Relaxed structures: TiPt7Si5Ge3

A uniaxial stress strained TiPt7Si5Ge3 along [100]. Positive strain is tensile. Indices refer to the conventional cell of the ordered crystal (Pm). The atoms and the rest of the lattice relaxed, so that the only stress is the imposed one.

TiPt7Si5Ge3 (Pm), relaxed in LDA (SIESTA):
{"group": "Pm", "cell": {"a": 6.02, "b": 3.613, "c": 11.234, "beta": 90.02}, "sites": [["Ge", "1a", 0.9127, 0, 0.8413], ["Ge", "1b", 0.4111, 0.5, 0.4193], ["Ge", "1b", 0.4198, 0.5, 0.9073], ["Pt", "1a", 0.1588, 0, 0.5044], ["Pt", "1a", 0.1929, 0, 0.0079], ["Pt", "1a", 0.3094, 0, 0.7454], ["Pt", "1a", 0.3104, 0, 0.2521], ["Pt", "1b", 0.6947, 0.5, 0.7351], ["Pt", "1b", 0.7091, 0.5, 0.2531], ["Pt", "1b", 0.8097, 0.5, 0.0077], ["Si", "1a", 0.5733, 0, 0.5877], ["Si", "1a", 0.588, 0, 0.0935], ["Si", "1a", 0.9244, 0, 0.3326], ["Si", "1b", 0.0827, 0.5, 0.66], ["Si", "1b", 0.0945, 0.5, 0.1606], ["Ti", "1b", 0.8085, 0.5, 0.4919]]}

TiPt7Si5Ge3 (Pm), +0.75% uniaxial strain along [100], relaxed in PBEsol (VASP):
{"group": "Pm", "cell": {"a": 6.094, "b": 3.625, "c": 11.199, "beta": 90.02}, "sites": [["Ge", "1a", 0.9159, 0, 0.1586], ["Ge", "1b", 0.4133, 0.5, 0.5812], ["Ge", "1b", 0.4206, 0.5, 0.093], ["Pt", "1a", 0.1625, 0, 0.4966], ["Pt", "1a", 0.1941, 0, 0.9931], ["Pt", "1a", 0.3065, 0, 0.748], ["Pt", "1a", 0.3081, 0, 0.2542], ["Pt", "1b", 0.6979, 0.5, 0.2622], ["Pt", "1b", 0.7096, 0.5, 0.7477], ["Pt", "1b", 0.8075, 0.5, 0.9935], ["Si", "1a", 0.5722, 0, 0.4113], ["Si", "1a", 0.5862, 0, 0.9054], ["Si", "1a", 0.9241, 0, 0.6667], ["Si", "1b", 0.083, 0.5, 0.3408], ["Si", "1b", 0.0916, 0.5, 0.8403], ["Ti", "1b", 0.8071, 0.5, 0.5073]]}

TiPt7Si5Ge3 (Pm), +0.75% uniaxial strain along [100], relaxed in LDA (SIESTA):
{"group": "Pm", "cell": {"a": 6.065, "b": 3.601, "c": 11.21, "beta": 90.02}, "sites": [["Ge", "1a", 0.9145, 0, 0.1586], ["Ge", "1b", 0.4131, 0.5, 0.5805], ["Ge", "1b", 0.4207, 0.5, 0.0929], ["Pt", "1a", 0.1598, 0, 0.4961], ["Pt", "1a", 0.1931, 0, 0.9922], ["Pt", "1a", 0.3087, 0, 0.7478], ["Pt", "1a", 0.3091, 0, 0.2549], ["Pt", "1b", 0.6957, 0.5, 0.2643], ["Pt", "1b", 0.7091, 0.5, 0.7472], ["Pt", "1b", 0.809, 0.5, 0.9925], ["Si", "1a", 0.5729, 0, 0.4122], ["Si", "1a", 0.5868, 0, 0.9059], ["Si", "1a", 0.9245, 0, 0.667], ["Si", "1b", 0.0821, 0.5, 0.3405], ["Si", "1b", 0.093, 0.5, 0.8397], ["Ti", "1b", 0.8079, 0.5, 0.5077]]}

TiPt7Si5Ge3 (Pm), +1.5% uniaxial strain along [100], relaxed in PBEsol (VASP):
{"group": "Pm", "cell": {"a": 6.139, "b": 3.614, "c": 11.174, "beta": 90.05}, "sites": [["Ge", "1a", 0.9174, 0, 0.1585], ["Ge", "1b", 0.4151, 0.5, 0.5812], ["Ge", "1b", 0.4215, 0.5, 0.0933], ["Pt", "1a", 0.1633, 0, 0.4969], ["Pt", "1a", 0.1945, 0, 0.9932], ["Pt", "1a", 0.3047, 0, 0.7479], ["Pt", "1a", 0.3075, 0, 0.2544], ["Pt", "1b", 0.6989, 0.5, 0.2615], ["Pt", "1b", 0.7101, 0.5, 0.748], ["Pt", "1b", 0.8067, 0.5, 0.9938], ["Si", "1a", 0.5717, 0, 0.411], ["Si", "1a", 0.585, 0, 0.9048], ["Si", "1a", 0.9245, 0, 0.6662], ["Si", "1b", 0.0824, 0.5, 0.3414], ["Si", "1b", 0.0902, 0.5, 0.8408], ["Ti", "1b", 0.8064, 0.5, 0.507]]}

TiPt7Si5Ge3 (Pm), +1.5% uniaxial strain along [100], relaxed in LDA (SIESTA):
{"group": "Pm", "cell": {"a": 6.111, "b": 3.588, "c": 11.188, "beta": 90.06}, "sites": [["Ge", "1a", 0.9161, 0, 0.1586], ["Ge", "1b", 0.4149, 0.5, 0.5804], ["Ge", "1b", 0.4217, 0.5, 0.0931], ["Pt", "1a", 0.1606, 0, 0.4964], ["Pt", "1a", 0.1934, 0, 0.9923], ["Pt", "1a", 0.307, 0, 0.7476], ["Pt", "1a", 0.3086, 0, 0.2553], ["Pt", "1b", 0.6967, 0.5, 0.2637], ["Pt", "1b", 0.7093, 0.5, 0.7475], ["Pt", "1b", 0.8084, 0.5, 0.9927], ["Si", "1a", 0.5724, 0, 0.4119], ["Si", "1a", 0.5856, 0, 0.9053], ["Si", "1a", 0.9248, 0, 0.6666], ["Si", "1b", 0.0815, 0.5, 0.341], ["Si", "1b", 0.0916, 0.5, 0.8401], ["Ti", "1b", 0.8073, 0.5, 0.5074]]}

TiPt7Si5Ge3 (Pm), +2.25% uniaxial strain along [100], relaxed in PBEsol (VASP) (doubtful):
{"group": "Pm", "cell": {"a": 6.184, "b": 3.604, "c": 11.147, "beta": 90.08}, "sites": [["Ge", "1a", 0.9188, 0, 0.1584], ["Ge", "1b", 0.4167, 0.5, 0.5813], ["Ge", "1b", 0.4222, 0.5, 0.0936], ["Pt", "1a", 0.1641, 0, 0.4972], ["Pt", "1a", 0.1951, 0, 0.9933], ["Pt", "1a", 0.3028, 0, 0.7478], ["Pt", "1a", 0.3068, 0, 0.2546], ["Pt", "1b", 0.7001, 0.5, 0.2609], ["Pt", "1b", 0.7107, 0.5, 0.7483], ["Pt", "1b", 0.8058, 0.5, 0.9941], ["Si", "1a", 0.5713, 0, 0.4106], ["Si", "1a", 0.584, 0, 0.9042], ["Si", "1a", 0.9249, 0, 0.6658], ["Si", "1b", 0.0819, 0.5, 0.3419], ["Si", "1b", 0.0889, 0.5, 0.8413], ["Ti", "1b", 0.8058, 0.5, 0.5067]]}

TiPt7Si5Ge3 (Pm), +2.25% uniaxial strain along [100], relaxed in LDA (SIESTA):
{"group": "Pm", "cell": {"a": 6.156, "b": 3.576, "c": 11.167, "beta": 90.09}, "sites": [["Ge", "1a", 0.9178, 0, 0.1584], ["Ge", "1b", 0.4167, 0.5, 0.5803], ["Ge", "1b", 0.4226, 0.5, 0.0933], ["Pt", "1a", 0.1613, 0, 0.4968], ["Pt", "1a", 0.1936, 0, 0.9924], ["Pt", "1a", 0.3054, 0, 0.7475], ["Pt", "1a", 0.3081, 0, 0.2556], ["Pt", "1b", 0.6977, 0.5, 0.2631], ["Pt", "1b", 0.7097, 0.5, 0.7477], ["Pt", "1b", 0.8076, 0.5, 0.9929], ["Si", "1a", 0.572, 0, 0.4116], ["Si", "1a", 0.5844, 0, 0.9048], ["Si", "1a", 0.9253, 0, 0.6663], ["Si", "1b", 0.0809, 0.5, 0.3415], ["Si", "1b", 0.0903, 0.5, 0.8406], ["Ti", "1b", 0.8068, 0.5, 0.5072]]}

TiPt7Si5Ge3 (Pm), +2.25% uniaxial strain along [100], other dimensions held, relaxed in PBEsol (VASP):
{"group": "Pm", "cell": {"a": 6.184, "b": 3.638, "c": 11.221, "beta": 90.01}, "sites": [["Ge", "1a", 0.9169, 0, 0.8424], ["Ge", "1b", 0.4142, 0.5, 0.4179], ["Ge", "1b", 0.4215, 0.5, 0.9058], ["Pt", "1a", 0.1632, 0, 0.5026], ["Pt", "1a", 0.1961, 0, 0.0061], ["Pt", "1a", 0.3033, 0, 0.2513], ["Pt", "1a", 0.3053, 0, 0.7451], ["Pt", "1b", 0.7005, 0.5, 0.7389], ["Pt", "1b", 0.7128, 0.5, 0.2529], ["Pt", "1b", 0.8055, 0.5, 0.007], ["Si", "1a", 0.5714, 0, 0.5907], ["Si", "1a", 0.5858, 0, 0.096], ["Si", "1a", 0.9257, 0, 0.3339], ["Si", "1b", 0.0823, 0.5, 0.6579], ["Si", "1b", 0.0909, 0.5, 0.1581], ["Ti", "1b", 0.8045, 0.5, 0.4935]]}

TiPt7Si5Ge3 (Pm), +2.25% uniaxial strain along [100], other dimensions held, relaxed in LDA (SIESTA):
{"group": "Pm", "cell": {"a": 6.156, "b": 3.613, "c": 11.236, "beta": 90.02}, "sites": [["Ge", "1a", 0.9155, 0, 0.8424], ["Ge", "1b", 0.4139, 0.5, 0.4188], ["Ge", "1b", 0.4217, 0.5, 0.906], ["Pt", "1a", 0.1601, 0, 0.5031], ["Pt", "1a", 0.1947, 0, 0.007], ["Pt", "1a", 0.3061, 0, 0.2517], ["Pt", "1a", 0.3065, 0, 0.7442], ["Pt", "1b", 0.698, 0.5, 0.7366], ["Pt", "1b", 0.7118, 0.5, 0.2536], ["Pt", "1b", 0.8074, 0.5, 0.0082], ["Si", "1a", 0.5721, 0, 0.5897], ["Si", "1a", 0.5866, 0, 0.0955], ["Si", "1a", 0.9261, 0, 0.3334], ["Si", "1b", 0.0814, 0.5, 0.6583], ["Si", "1b", 0.0927, 0.5, 0.1586], ["Ti", "1b", 0.8053, 0.5, 0.493]]}
